Relaxed structures: CsInHf2O6

Hydrostatic pressure was applied to CsInHf2O6. The atoms and the lattice relaxed at each pressure.

CsInHf2O6 (P4/mmm), at 3 GPa, relaxed in PBE (VASP):
{"group": "P4/mmm", "cell": {"a": 4.146, "c": 8.143}, "sites": [["Cs", "1b", 0, 0, 0.5], ["Hf", "2h", 0.5, 0.5, 0.2427], ["In", "1a", 0, 0, 0], ["O", "1c", 0.5, 0.5, 0], ["O", "1d", 0.5, 0.5, 0.5], ["O", "4i", 0, 0.5, 0.2076]]}

CsInHf2O6 (P4/mmm), at 6 GPa, relaxed in PBE (VASP):
{"group": "P4/mmm", "cell": {"a": 4.118, "c": 8.106}, "sites": [["Cs", "1b", 0, 0, 0.5], ["Hf", "2h", 0.5, 0.5, 0.2433], ["In", "1a", 0, 0, 0], ["O", "1c", 0.5, 0.5, 0], ["O", "1d", 0.5, 0.5, 0.5], ["O", "4i", 0, 0.5, 0.2071]]}

CsInHf2O6 (P4/mmm), at 9 GPa, relaxed in PBE (VASP):
{"group": "P4/mmm", "cell": {"a": 4.092, "c": 8.071}, "sites": [["Cs", "1b", 0, 0, 0.5], ["Hf", "2h", 0.5, 0.5, 0.2438], ["In", "1a", 0, 0, 0], ["O", "1c", 0.5, 0.5, 0], ["O", "1d", 0.5, 0.5, 0.5], ["O", "4i", 0, 0.5, 0.2067]]}
